Relaxed structures from a DFT study of interstitial Au in AlN (P63mc)

They can include metastable forms and reference structures, such as a clean host or a free molecule. Learned potentials proposed many of the starting structures, and made any amorphous part.

A periodic cell (Al32AuN32, charge +1), relaxed in HSE06:
65
Lattice="7.7677 2.6908 -4.9791 -1.5535 8.0724 -4.9791 7.7677 2.6908 4.9791" pbc="T T T"
N 7.733 9.875 -8.217
N 4.657 9.872 -8.035
Al 6.196 8.966 -7.452
Al 3.109 9.024 -7.428
Au 8.888 9.428 -6.54
N 4.748 6.219 -5.567
N 3.082 9.035 -5.565
N 7.795 6.302 -5.54
N 6.161 8.982 -5.498
N 10.859 11.592 -5.53
Al 3.251 7.239 -5.212
Al 7.735 4.495 -4.96
Al 4.672 4.45 -4.943
Al 6.232 7.174 -4.946
Al 4.608 9.885 -4.929
Al 12.392 12.549 -4.946
Al 9.32 7.087 -4.785
Al 10.952 9.877 -4.757
N 9.335 8.941 -4.693
Al 7.566 9.927 -4.645
Al 1.673 6.135 -3.641
N 1.566 4.346 -3.293
N 3.18 7.166 -3.278
N 10.859 4.437 -3.058
N 7.728 4.462 -3.068
N 6.192 7.165 -3.055
N 12.422 7.159 -3.079
N 14.004 9.872 -3.052
N 4.641 4.468 -3.048
N 4.608 9.851 -3.036
N 9.314 7.054 -2.866
N 7.661 9.898 -2.796
N 10.964 9.897 -2.85
Al 9.325 8.946 -2.626
Al 0.027 3.611 -2.485
Al 3.082 3.579 -2.491
Al 6.19 3.577 -2.456
Al 9.279 3.604 -2.489
Al 7.693 6.224 -2.46
Al 10.931 6.208 -2.462
Al 4.627 6.261 -2.487
Al 3.073 8.894 -2.486
Al 12.506 8.923 -2.45
Al 6.108 8.923 -2.41
N 1.532 0.954 -0.56
N 3.063 3.596 -0.57
N 6.174 3.581 -0.561
N 7.67 6.221 -0.598
N 10.951 6.187 -0.599
N 4.618 6.278 -0.563
N 13.981 6.256 -0.564
N 9.253 3.586 -0.51
N 6.141 8.928 -0.547
N 9.341 8.921 -0.528
Al 9.315 6.954 -0.25
Al 7.674 9.905 -0.21
Al 3.087 1.801 0.03
Al 10.865 4.428 0.037
Al 4.626 4.481 0.007
Al 6.184 7.155 0.036
Al 7.695 4.478 0.053
N 7.726 4.494 1.944
N 10.862 4.463 1.926
Al 6.195 3.57 2.524
Al 9.287 3.661 2.555

A periodic cell (Al32AuN32, net moment 1 μB), relaxed in HSE06:
65
Lattice="7.7677 2.6908 -4.9791 -1.5535 8.0724 -4.9791 7.7677 2.6908 4.9791" pbc="T T T"
N 7.733 9.849 -8.04
N 4.646 9.863 -8.035
Al 6.196 8.965 -7.449
N 4.641 6.361 -5.579
N 6.183 8.979 -5.555
N 10.959 11.587 -5.591
N 7.721 6.311 -5.495
N 3.071 8.98 -5.542
N 9.284 8.964 -5.534
Al 7.779 4.49 -4.952
Al 3.089 7.183 -4.961
Al 10.869 9.827 -4.963
Al 4.631 9.873 -4.983
Al 7.72 9.87 -4.956
Al 12.443 12.53 -4.951
Al -0.027 7.168 -4.948
Al 6.169 7.211 -4.943
Al 9.215 7.27 -4.703
Al 3.133 3.597 -3.604
N 1.442 4.585 -3.357
N 4.72 4.509 -3.303
N 7.733 4.477 -3.068
N 3.087 7.13 -3.069
N 6.144 7.182 -3.055
N 4.651 9.862 -3.088
N 7.724 9.899 -3.066
N 10.87 9.861 -3.074
N 13.974 9.883 -3.075
N 10.866 4.359 -2.813
N 9.186 7.241 -2.81
N 12.533 7.231 -2.845
Al 10.871 6.287 -2.623
Al 9.233 3.533 -2.46
Al 6.151 3.59 -2.505
Al 1.523 6.25 -2.502
Al 4.621 6.209 -2.504
Al 7.651 6.249 -2.46
Al 3.17 8.894 -2.463
Al 6.201 8.968 -2.475
Al 12.436 9.037 -2.46
Al 9.284 9.069 -2.459
Al 10.848 11.672 -2.505
Au 2.466 3.256 -1.504
N 9.227 3.548 -0.605
N 6.148 3.592 -0.583
N 4.633 6.218 -0.58
N 7.664 6.232 -0.602
N 14.067 6.222 -0.598
N 6.215 8.948 -0.581
N 9.303 9.063 -0.608
N 1.566 0.886 -0.521
N 10.876 6.279 -0.542
Al 10.876 4.33 -0.272
Al 9.181 7.246 -0.27
Al 12.565 7.246 -0.249
Al 7.723 4.469 0.001
Al 6.168 7.166 0.013
Al 4.711 4.513 0.197
Al 3.131 1.692 0.267
N 3.131 3.622 0.414
N 10.917 4.345 1.619
N 7.772 4.491 1.886
Al 6.288 3.56 2.515
Al 9.349 3.64 2.471
Al 7.785 6.295 2.465

A periodic cell (Al32AuN32, charge -1), relaxed in HSE06:
65
Lattice="7.7677 2.6908 -4.9791 -1.5535 8.0724 -4.9791 7.7677 2.6908 4.9791" pbc="T T T"
N 4.861 9.919 -8.493
N 7.764 9.864 -8.11
Al 6.16 8.999 -7.557
N 4.585 6.347 -5.614
N 7.71 6.306 -5.601
N 6.148 8.997 -5.592
N 9.211 8.958 -5.616
N 10.844 11.679 -5.577
Al 12.558 12.637 -5.357
Al 10.851 9.75 -5.248
Al 7.697 4.522 -5.001
Al 6.155 7.201 -5.037
Al 9.233 7.209 -4.989
Al 7.714 9.884 -5.02
Al 3.078 7.136 -4.801
Al 4.71 9.898 -4.748
N 3.049 8.931 -4.504
Al 10.837 11.744 -3.616
N 10.849 9.847 -3.347
N 4.626 4.482 -3.155
N 1.524 4.471 -3.111
N 7.658 4.505 -3.115
N 6.18 7.182 -3.145
N 12.376 7.231 -3.117
N 9.234 7.253 -3.102
N 7.765 9.911 -3.129
N 13.957 9.884 -3.105
N 3.087 7.033 -2.862
N 10.691 4.583 -2.838
N 4.75 9.947 -2.84
Al 3.114 3.489 -2.567
Al 6.105 3.468 -2.56
Al 3.064 8.962 -2.633
Al 9.337 9.065 -2.551
Al 12.355 9.053 -2.559
Al 9.157 3.564 -2.529
Al 1.482 6.222 -2.495
Al 4.693 6.216 -2.505
Al 7.726 6.286 -2.521
Al 10.799 6.413 -2.523
Al 6.292 8.947 -2.526
Au 4.606 1.597 -1.499
N 9.167 3.539 -0.694
N 10.835 6.411 -0.676
N 13.93 6.401 -0.678
N 6.319 8.912 -0.691
N 1.505 0.939 -0.602
N 4.717 6.243 -0.638
N 7.767 6.292 -0.626
N 9.34 9.032 -0.622
N 3.014 3.625 -0.543
N 6.199 3.596 -0.546
Al 10.681 4.574 -0.381
Al 12.385 7.23 -0.054
Al 4.625 4.478 -0.021
Al 7.733 4.514 -0.017
Al 6.22 7.174 -0.022
Al 9.292 7.22 -0.024
Al 7.771 9.892 -0.039
Al 2.955 1.841 0.236
N 10.607 4.547 1.461
N 7.726 4.532 1.871
Al 9.302 3.639 2.407
Al 6.179 3.707 2.456
Al 7.743 6.3 2.462

A periodic cell (Al32AuN32, charge -2, net moment 1 μB), relaxed in HSE06:
65
Lattice="7.7677 2.6908 -4.9791 -1.5535 8.0724 -4.9791 7.7677 2.6908 4.9791" pbc="T T T"
Au 6.567 10.13 -8.871
Al 3.101 8.976 -7.345
N 4.67 9.873 -7.163
N 7.825 9.774 -7.069
Al 6.184 8.8 -6.99
N 10.836 11.689 -5.704
N 7.805 6.227 -5.551
N 4.609 6.262 -5.557
N 2.96 8.902 -5.448
Al 12.546 12.501 -5.439
N 9.51 8.905 -5.35
Al 4.544 9.937 -5.158
N 6.205 8.859 -5.113
Al 7.866 9.89 -5.119
Al 7.771 4.361 -4.997
Al 3.031 7.134 -4.962
Al 6.216 6.983 -4.944
Al 9.343 7.111 -4.931
Al 10.987 9.971 -4.937
N 4.535 9.943 -3.21
N 4.674 4.467 -3.07
N 10.779 4.486 -3.078
N 6.194 6.999 -3.146
N 3.083 7.128 -3.066
N 9.299 7.138 -3.062
N 12.338 7.223 -3.083
Al 6.148 8.909 -3.065
N 7.851 9.931 -3.093
N 10.939 9.935 -3.058
N 1.579 4.5 -3.048
N 7.748 4.538 -2.978
N 13.993 9.854 -2.946
Al 9.414 8.95 -2.654
Al 3.051 8.97 -2.618
Al 0.022 3.589 -2.453
Al 3.139 3.588 -2.474
Al 4.667 6.269 -2.46
Al 10.843 6.275 -2.472
Al 12.423 8.976 -2.458
Al 7.733 6.32 -2.419
Al 6.213 3.639 -2.346
Al 9.304 3.608 -2.319
Al 1.638 6.227 -2.284
N 6.176 8.817 -1.241
N 1.569 1.043 -0.901
Al 7.688 9.889 -0.932
N 13.912 6.332 -0.734
N 9.321 8.963 -0.733
N 3.133 3.574 -0.58
N 4.691 6.33 -0.574
N 10.848 6.327 -0.585
N 6.186 3.763 -0.467
N 7.735 6.402 -0.529
N 9.315 3.738 -0.413
Al 3.009 1.769 -0.006
Al 4.614 4.57 0.03
Al 7.728 4.627 0.026
Al 10.941 4.554 -0.02
Al 9.297 7.247 0.009
Al 12.421 7.161 -0.003
Al 6.173 7.394 0.008
N 10.992 4.539 1.843
N 7.73 4.552 1.867
Al 9.354 3.722 2.229
Al 6.165 3.641 2.365

A periodic cell (Al32AuN32, charge -3), relaxed in HSE06:
65
Lattice="7.7677 2.6908 -4.9791 -1.5535 8.0724 -4.9791 7.7677 2.6908 4.9791" pbc="T T T"
Au 6.657 10.12 -8.893
Al 3.123 8.979 -7.362
N 4.674 9.896 -7.129
Al 6.17 8.8 -7.009
N 7.828 9.739 -7.034
N 10.799 11.685 -5.75
N 4.601 6.243 -5.537
N 7.819 6.2 -5.524
N 2.956 8.895 -5.458
Al 12.546 12.422 -5.356
N 9.536 8.9 -5.326
Al 4.537 9.946 -5.165
N 6.199 8.852 -5.115
Al 7.87 9.882 -5.125
Al 7.799 4.31 -4.972
Al 6.221 6.974 -4.957
Al 3.022 7.13 -4.968
Al 9.348 7.103 -4.921
Al 11.024 10.002 -4.921
N 6.183 7.007 -3.157
N 4.52 9.944 -3.239
N 4.669 4.467 -3.064
N 10.772 4.496 -3.091
N 3.076 7.121 -3.074
N 9.291 7.136 -3.054
N 12.338 7.214 -3.069
Al 6.139 8.919 -3.097
N 7.871 9.942 -3.125
N 1.58 4.491 -3.036
N 10.949 9.926 -3.041
N 7.727 4.564 -2.939
N 14.001 9.81 -2.867
Al 9.42 8.949 -2.671
Al 3.042 8.972 -2.639
Al 3.144 3.58 -2.471
Al 4.667 6.272 -2.459
Al 10.835 6.273 -2.47
Al 0.03 3.564 -2.424
Al 9.291 3.589 -2.358
Al 7.71 6.343 -2.395
Al 12.425 8.96 -2.432
Al 6.213 3.651 -2.334
Al 1.648 6.219 -2.26
N 6.195 8.858 -1.291
N 1.586 1.083 -0.98
Al 7.694 9.93 -0.992
N 9.317 8.967 -0.75
N 13.914 6.292 -0.702
N 3.141 3.572 -0.576
N 4.696 6.332 -0.581
N 10.835 6.335 -0.585
N 6.175 3.779 -0.459
N 7.707 6.439 -0.504
N 9.297 3.744 -0.424
Al 10.932 4.553 -0.052
Al 3.001 1.758 -0.02
Al 4.614 4.583 0.04
Al 7.709 4.651 0.016
Al 12.424 7.142 0.008
Al 9.281 7.26 0.014
Al 6.122 7.49 0.057
N 11.019 4.543 1.808
N 7.72 4.542 1.856
Al 9.366 3.736 2.167
Al 6.168 3.618 2.391

A periodic cell (Al32AuN32, charge +5), relaxed in HSE06:
65
Lattice="7.7677 2.6908 -4.9791 -1.5535 8.0724 -4.9791 7.7677 2.6908 4.9791" pbc="T T T"
N 7.698 9.922 -8.071
N 4.777 9.991 -7.712
Al 3.131 8.973 -7.468
Al 6.251 8.894 -7.26
N 7.78 6.375 -5.665
N 10.811 11.624 -5.665
N 9.34 8.974 -5.583
N 4.728 6.251 -5.537
N 3.111 8.974 -5.541
N 6.249 8.95 -5.407
Al 3.182 7.143 -5.01
Al 9.319 7.175 -4.977
Al 10.888 9.891 -4.978
Al 4.672 4.493 -4.874
Al 6.245 7.127 -4.925
Al 4.662 9.781 -4.929
Al 7.832 9.845 -4.929
Au 7.628 2.786 -4.135
N 1.595 4.525 -3.132
N 10.83 4.492 -3.084
N 3.105 7.143 -3.133
N 9.326 7.138 -3.086
N 7.85 9.835 -3.051
N 10.923 9.904 -3.087
N 13.966 9.925 -3.083
N 4.683 4.487 -2.972
N 6.24 7.143 -3.034
N 12.367 7.227 -3.043
N 4.654 9.83 -2.911
N 7.731 4.344 -2.734
Al 0.025 3.778 -2.594
Al 2.968 8.876 -2.594
Al 6.334 8.924 -2.601
Al 3.107 3.605 -2.467
Al 1.626 6.252 -2.478
Al 4.659 6.293 -2.467
Al 7.79 6.278 -2.488
Al 9.421 8.927 -2.539
Al 10.877 6.277 -2.448
Al 12.445 8.991 -2.448
Al 9.418 3.616 -2.282
Al 6.092 3.674 -2.096
Al -0.028 1.923 -0.947
Al 4.548 9.849 -0.948
N 9.455 8.908 -0.657
N 1.495 0.849 -0.571
N 3.087 3.587 -0.585
N 4.665 6.32 -0.585
N 7.779 6.296 -0.56
N 10.945 6.257 -0.558
N 6.239 9.068 -0.571
N 14.023 6.27 -0.488
N 9.368 3.591 -0.428
N 6.2 3.612 -0.185
Al 7.989 9.754 -0.143
Al 3.089 1.829 0.021
Al 6.188 7.198 0.021
Al 9.4 7.151 -0.03
Al 7.856 4.549 0.051
Al 10.945 4.505 0.054
Al 4.519 4.582 0.058
Al 6.162 3.633 1.883
N 10.929 4.502 1.945
N 7.809 4.532 2.069
Al 9.434 3.53 2.379

A periodic cell (Al32AuN32, charge +5), relaxed in DD-RSH-CAM:
65
Lattice="7.7677 2.6908 -4.9791 -1.5535 8.0724 -4.9791 7.7677 2.6908 4.9791" pbc="T T T"
N 7.694 9.924 -8.07
N 4.779 9.993 -7.701
Al 3.124 8.969 -7.464
Al 6.254 8.896 -7.263
N 7.78 6.369 -5.668
N 10.816 11.628 -5.668
N 9.341 8.973 -5.582
N 4.725 6.25 -5.537
N 3.112 8.973 -5.54
N 6.25 8.948 -5.411
Al 3.179 7.141 -5.007
Al 9.317 7.174 -4.978
Al 10.888 9.894 -4.978
Al 4.673 4.493 -4.871
Al 6.245 7.126 -4.93
Al 4.665 9.779 -4.931
Al 7.832 9.845 -4.931
Au 7.624 2.789 -4.128
N 1.593 4.523 -3.13
N 10.831 4.491 -3.081
N 3.107 7.145 -3.13
N 9.326 7.14 -3.086
N 7.848 9.835 -3.056
N 10.921 9.902 -3.086
N 13.968 9.925 -3.08
N 4.683 4.487 -2.968
N 6.242 7.144 -3.039
N 12.367 7.226 -3.049
N 4.655 9.834 -2.912
N 7.73 4.342 -2.723
Al 0.025 3.776 -2.592
Al 2.97 8.877 -2.592
Al 6.334 8.924 -2.603
Al 3.107 3.603 -2.466
Al 1.632 6.249 -2.476
Al 4.661 6.294 -2.466
Al 7.79 6.287 -2.484
Al 9.418 8.929 -2.536
Al 10.878 6.278 -2.448
Al 12.444 8.99 -2.448
Al 9.418 3.613 -2.284
Al 6.093 3.673 -2.097
Al -0.027 1.918 -0.952
Al 4.554 9.851 -0.952
N 9.446 8.913 -0.653
N 1.496 0.85 -0.574
N 3.086 3.587 -0.585
N 4.665 6.32 -0.585
N 7.78 6.295 -0.558
N 10.945 6.26 -0.558
N 6.238 9.067 -0.574
N 14.028 6.267 -0.482
N 9.37 3.591 -0.433
N 6.201 3.611 -0.188
Al 7.979 9.76 -0.142
Al 3.089 1.83 0.024
Al 7.859 4.548 0.048
Al 10.947 4.506 0.049
Al 6.187 7.197 0.025
Al 9.4 7.154 -0.028
Al 4.519 4.582 0.057
Al 6.161 3.634 1.871
N 10.929 4.5 1.94
N 7.807 4.529 2.068
Al 9.434 3.529 2.377

A periodic cell (Al32AuN32, charge +4, net moment 1 μB), relaxed in DD-RSH-CAM:
65
Lattice="7.7677 2.6908 -4.9791 -1.5535 8.0724 -4.9791 7.7677 2.6908 4.9791" pbc="T T T"
N 7.691 9.924 -8.055
Al 3.068 8.928 -7.395
N 4.657 9.881 -7.413
Al 6.248 8.892 -7.246
N 7.791 6.339 -5.659
N 10.828 11.634 -5.689
N 9.351 8.969 -5.582
N 4.717 6.259 -5.534
N 3.097 8.946 -5.472
N 6.279 8.928 -5.385
Al 3.162 7.126 -4.983
Al 9.322 7.167 -4.981
Al 4.675 9.776 -4.983
Al 10.89 9.906 -4.979
Al 4.686 4.495 -4.883
Al 6.258 7.106 -4.922
Al 7.846 9.847 -4.936
Au 7.549 2.765 -4.102
N 1.589 4.518 -3.121
N 10.82 4.497 -3.09
N 3.104 7.13 -3.112
N 9.315 7.128 -3.086
N 12.369 7.228 -3.056
N 7.852 9.836 -3.07
N 10.904 9.884 -3.081
N 13.968 9.921 -3.074
N 4.684 4.49 -2.973
N 6.24 7.144 -3.032
N 4.655 9.838 -2.925
N 7.703 4.335 -2.726
Al 0.022 3.75 -2.579
Al 2.969 8.88 -2.618
Al 6.334 8.934 -2.614
Al 3.114 3.599 -2.478
Al 1.607 6.252 -2.479
Al 4.664 6.292 -2.458
Al 7.779 6.255 -2.478
Al 10.877 6.28 -2.457
Al 9.401 8.916 -2.53
Al 12.44 8.99 -2.446
Al 9.394 3.614 -2.308
Al 6.082 3.65 -2.093
Al 4.556 9.887 -0.979
Al 0.042 1.862 -0.929
N 1.643 0.896 -0.736
N 3.104 3.601 -0.593
N 4.676 6.341 -0.577
N 7.778 6.307 -0.555
N 10.938 6.279 -0.568
N 9.424 8.92 -0.644
N 6.237 9.1 -0.575
N 14.024 6.291 -0.496
N 9.38 3.594 -0.447
N 6.204 3.626 -0.173
Al 7.973 9.861 -0.177
Al 3.087 1.833 0.002
Al 10.962 4.516 0.023
Al 7.871 4.556 0.036
Al 6.202 7.231 0.028
Al 9.384 7.168 -0.02
Al 4.518 4.603 0.052
Al 6.175 3.639 1.829
N 10.961 4.515 1.889
N 7.816 4.527 2.049
Al 9.475 3.548 2.354

A periodic cell (Al32AuN32, charge +3, net moment 2 μB), relaxed in DD-RSH-CAM:
65
Lattice="7.7677 2.6908 -4.9791 -1.5535 8.0724 -4.9791 7.7677 2.6908 4.9791" pbc="T T T"
N 7.752 9.891 -8.047
N 4.695 9.939 -7.544
Al 3.11 8.963 -7.405
Al 6.257 8.929 -7.297
N 7.792 6.349 -5.676
N 10.839 11.627 -5.675
N 9.359 8.963 -5.571
N 4.703 6.268 -5.547
N 3.104 8.956 -5.486
N 6.263 8.941 -5.425
Al 3.148 7.14 -4.985
Al 6.252 7.118 -4.951
Al 9.326 7.171 -4.978
Al 10.895 9.888 -4.978
Al 4.683 4.487 -4.945
Al 4.673 9.797 -4.936
Al 7.84 9.839 -4.948
Au 7.428 2.906 -4.11
N 1.61 4.522 -3.11
N 10.827 4.492 -3.083
N 3.116 7.132 -3.11
N 6.25 7.117 -3.072
N 9.318 7.153 -3.078
N 7.85 9.834 -3.088
N 10.906 9.904 -3.078
N 13.964 9.928 -3.083
N 4.702 4.477 -3.015
N 12.354 7.234 -3.045
N 4.666 9.809 -2.937
Al 0.028 3.761 -2.607
N 7.736 4.443 -2.56
Al 2.986 8.882 -2.606
Al 6.351 8.893 -2.607
Al 3.127 3.6 -2.478
Al 1.602 6.266 -2.475
Al 4.673 6.279 -2.478
Al 10.861 6.279 -2.454
Al 9.396 8.941 -2.511
Al 12.435 9.004 -2.454
Al 7.789 6.304 -2.424
Al 9.392 3.594 -2.317
Al 6.097 3.67 -2.077
Al 0.042 1.882 -0.95
Al 4.619 9.809 -0.946
N 13.958 6.308 -0.754
N 1.596 0.871 -0.682
N 6.27 8.968 -0.684
N 3.106 3.589 -0.586
N 4.673 6.301 -0.587
N 10.918 6.27 -0.568
N 9.393 8.943 -0.625
N 7.791 6.311 -0.504
N 9.384 3.582 -0.445
N 6.195 3.614 -0.184
Al 7.885 9.812 -0.09
Al 3.088 1.815 0.008
Al 7.847 4.531 0.042
Al 10.956 4.504 0.029
Al 6.199 7.205 0.008
Al 9.387 7.181 -0.006
Al 4.552 4.562 0.077
N 10.955 4.506 1.907
N 7.833 4.532 2.043
Al 6.161 3.634 2.085
Al 9.468 3.53 2.372

A periodic cell (Al32AuN32, charge +2, net moment 1 μB), relaxed in DD-RSH-CAM:
65
Lattice="7.7677 2.6908 -4.9791 -1.5535 8.0724 -4.9791 7.7677 2.6908 4.9791" pbc="T T T"
N 4.623 9.882 -8.069
N 7.674 9.921 -7.83
Al 6.114 8.941 -7.449
N 4.599 6.289 -5.588
N 7.684 6.252 -5.583
N 3.063 8.924 -5.584
N 6.119 8.936 -5.586
N 10.866 11.764 -5.628
N 9.346 8.985 -5.54
Al 9.293 7.064 -5.292
Al 11.061 9.987 -5.267
Al 7.637 9.907 -5.249
Al 7.714 4.49 -4.979
Al 6.16 7.165 -4.992
Al 4.599 9.872 -5.007
Al 12.39 12.615 -4.978
Al 3.146 7.202 -4.851
N 1.542 6.251 -4.791
Al -0.148 7.294 -4.696
Al 9.477 9.031 -3.704
N 7.717 9.854 -3.274
N 10.978 9.932 -3.324
N 9.304 7.187 -3.209
N 4.639 4.475 -3.103
N 7.736 4.508 -3.086
N 10.828 4.519 -3.089
N 6.199 7.183 -3.103
N 12.401 7.192 -3.083
N 4.618 9.899 -3.117
N 13.97 9.867 -3.091
N 1.54 4.385 -2.867
N 3.158 7.227 -2.935
Al 1.549 6.274 -2.659
Al 6.113 8.971 -2.559
Al 3.155 3.527 -2.47
Al 6.193 3.591 -2.496
Al 4.697 6.245 -2.508
Al 7.729 6.279 -2.508
Al 10.866 6.309 -2.484
Al 3.076 9.049 -2.511
Al 12.396 8.983 -2.526
Al 10.855 11.632 -2.525
Al 9.284 3.68 -2.443
Au 8.601 8.832 -1.658
N 1.512 0.883 -0.574
N 3.141 3.547 -0.59
N 6.197 3.581 -0.605
N 9.295 3.646 -0.579
N 4.747 6.248 -0.644
N 7.788 6.286 -0.575
N 10.831 6.294 -0.577
N 13.949 6.304 -0.603
N 6.201 9.005 -0.579
Al 3.085 1.769 -0.001
Al 4.666 4.481 0.002
Al 7.725 4.484 0.006
Al 10.86 4.496 0.003
Al 6.234 7.181 0.003
Al 12.394 7.188 -0.018
Al 9.325 7.053 0.217
N 10.856 4.449 1.895
N 7.739 4.459 1.895
Al 6.18 3.599 2.483
Al 9.297 3.583 2.469
Al 7.691 6.225 2.502

A periodic cell (Al32AuN32, charge +1), relaxed in DD-RSH-CAM:
65
Lattice="7.7677 2.6908 -4.9791 -1.5535 8.0724 -4.9791 7.7677 2.6908 4.9791" pbc="T T T"
N 7.729 9.876 -8.216
N 4.654 9.872 -8.035
Al 6.194 8.965 -7.455
Al 3.108 9.022 -7.426
Au 8.887 9.423 -6.542
N 4.746 6.222 -5.567
N 3.085 9.033 -5.565
N 7.795 6.302 -5.539
N 6.166 8.982 -5.498
N 10.858 11.591 -5.53
Al 3.251 7.239 -5.204
Al 7.736 4.494 -4.96
Al 4.672 4.451 -4.946
Al 6.232 7.173 -4.945
Al 4.611 9.885 -4.931
Al 12.391 12.548 -4.947
Al 9.321 7.088 -4.784
Al 10.95 9.875 -4.756
N 9.338 8.939 -4.692
Al 7.574 9.924 -4.647
Al 1.669 6.14 -3.642
N 1.566 4.355 -3.287
N 3.175 7.165 -3.274
N 10.859 4.438 -3.059
N 4.641 4.468 -3.05
N 7.727 4.463 -3.068
N 6.193 7.164 -3.054
N 12.421 7.159 -3.076
N 14.003 9.871 -3.054
N 4.61 9.852 -3.038
N 9.313 7.054 -2.868
N 10.963 9.898 -2.853
N 7.661 9.898 -2.802
Al 9.325 8.945 -2.632
Al 0.025 3.61 -2.487
Al 3.083 3.58 -2.492
Al 6.19 3.577 -2.457
Al 9.278 3.604 -2.492
Al 7.694 6.224 -2.457
Al 10.928 6.208 -2.46
Al 4.627 6.261 -2.488
Al 3.075 8.897 -2.489
Al 6.111 8.925 -2.412
Al 12.503 8.925 -2.449
N 1.532 0.952 -0.561
N 3.064 3.595 -0.568
N 6.175 3.581 -0.562
N 7.674 6.221 -0.597
N 10.948 6.188 -0.599
N 4.619 6.276 -0.562
N 13.981 6.256 -0.565
N 6.141 8.929 -0.55
N 9.256 3.584 -0.511
N 9.339 8.924 -0.521
Al 9.315 6.956 -0.241
Al 7.67 9.906 -0.205
Al 3.088 1.799 0.028
Al 10.865 4.428 0.037
Al 4.627 4.48 0.009
Al 6.186 7.155 0.034
Al 7.697 4.477 0.052
N 7.728 4.494 1.942
N 10.861 4.463 1.927
Al 6.196 3.57 2.523
Al 9.287 3.658 2.555

A periodic cell (Al32AuN32, net moment 1 μB), relaxed in DD-RSH-CAM:
65
Lattice="7.7677 2.6908 -4.9791 -1.5535 8.0724 -4.9791 7.7677 2.6908 4.9791" pbc="T T T"
N 7.733 9.849 -8.039
N 4.645 9.861 -8.038
Al 6.195 8.965 -7.449
N 4.642 6.357 -5.578
N 6.181 8.979 -5.554
N 10.959 11.587 -5.59
N 7.722 6.308 -5.5
N 3.072 8.979 -5.541
N 9.282 8.961 -5.532
Al 3.088 7.182 -4.964
Al 10.868 9.826 -4.964
Al 4.63 9.874 -4.981
Al 7.72 9.87 -4.957
Al 12.443 12.535 -4.954
Al 7.779 4.489 -4.949
Al -0.03 7.171 -4.948
Al 6.171 7.209 -4.945
Al 9.22 7.262 -4.709
Al 3.132 3.599 -3.597
N 1.44 4.588 -3.358
N 4.719 4.512 -3.294
N 7.735 4.478 -3.064
N 3.089 7.135 -3.072
N 6.147 7.182 -3.057
N 4.651 9.86 -3.087
N 7.724 9.896 -3.067
N 10.87 9.858 -3.074
N 13.973 9.883 -3.075
N 10.868 4.357 -2.825
N 9.189 7.243 -2.821
N 12.533 7.233 -2.845
Al 10.872 6.284 -2.627
Al 9.238 3.533 -2.46
Al 6.152 3.587 -2.507
Al 4.621 6.214 -2.503
Al 1.526 6.252 -2.505
Al 7.656 6.253 -2.461
Al 3.168 8.896 -2.459
Al 6.2 8.968 -2.473
Al 12.437 9.036 -2.457
Al 9.283 9.067 -2.456
Al 10.846 11.671 -2.509
Au 2.469 3.257 -1.504
N 9.228 3.547 -0.608
N 6.151 3.593 -0.582
N 4.634 6.217 -0.575
N 7.667 6.233 -0.605
N 14.063 6.231 -0.599
N 6.213 8.947 -0.579
N 9.299 9.064 -0.608
N 1.566 0.889 -0.525
N 10.873 6.276 -0.53
Al 10.876 4.326 -0.267
Al 9.179 7.249 -0.264
Al 12.559 7.246 -0.234
Al 7.725 4.471 0.002
Al 6.172 7.164 0.012
Al 4.708 4.51 0.2
Al 3.129 1.698 0.261
N 3.131 3.62 0.42
N 10.916 4.344 1.617
N 7.77 4.488 1.887
Al 6.284 3.56 2.516
Al 9.349 3.638 2.464
Al 7.786 6.295 2.458

A periodic cell (Al32AuN32, charge -1), relaxed in DD-RSH-CAM:
65
Lattice="7.7677 2.6908 -4.9791 -1.5535 8.0724 -4.9791 7.7677 2.6908 4.9791" pbc="T T T"
N 4.859 9.921 -8.49
N 7.764 9.866 -8.109
Al 6.161 8.999 -7.561
Au 3.053 9.663 -6.478
N 4.586 6.348 -5.612
N 7.71 6.307 -5.602
N 6.148 8.997 -5.591
N 9.213 8.957 -5.619
N 10.844 11.679 -5.57
Al 12.558 12.638 -5.348
Al 10.85 9.749 -5.243
Al 7.698 4.523 -5.002
Al 6.156 7.202 -5.035
Al 9.236 7.208 -4.99
Al 7.715 9.884 -5.023
Al 3.077 7.14 -4.8
Al 4.708 9.897 -4.747
N 3.051 8.934 -4.501
Al 10.837 11.742 -3.611
N 10.849 9.844 -3.347
N 4.626 4.483 -3.158
N 1.52 4.474 -3.112
N 7.662 4.506 -3.116
N 6.179 7.183 -3.142
N 12.377 7.229 -3.115
N 9.236 7.251 -3.103
N 7.764 9.91 -3.132
N 13.956 9.884 -3.109
N 3.086 7.033 -2.866
N 10.691 4.582 -2.841
N 4.751 9.947 -2.844
Al 3.112 3.492 -2.571
Al 6.107 3.473 -2.565
Al 3.065 8.962 -2.636
Al 9.335 9.063 -2.553
Al 12.355 9.052 -2.56
Al 9.16 3.567 -2.526
Al 1.483 6.223 -2.495
Al 4.689 6.217 -2.505
Al 7.727 6.287 -2.522
Al 10.799 6.41 -2.521
Al 6.29 8.95 -2.524
N 9.167 3.541 -0.693
N 10.834 6.409 -0.676
N 13.932 6.4 -0.678
N 6.317 8.915 -0.691
N 1.507 0.939 -0.602
N 4.714 6.241 -0.64
N 7.766 6.291 -0.628
N 9.339 9.032 -0.621
N 3.016 3.623 -0.542
N 6.196 3.593 -0.546
Al 10.68 4.574 -0.373
Al 12.385 7.229 -0.057
Al 4.625 4.479 -0.018
Al 7.73 4.513 -0.018
Al 6.219 7.175 -0.027
Al 9.291 7.219 -0.025
Al 7.771 9.892 -0.038
Al 2.958 1.839 0.237
N 10.609 4.548 1.464
N 7.724 4.532 1.87
Al 9.301 3.639 2.402
Al 6.181 3.705 2.459
Al 7.742 6.3 2.46
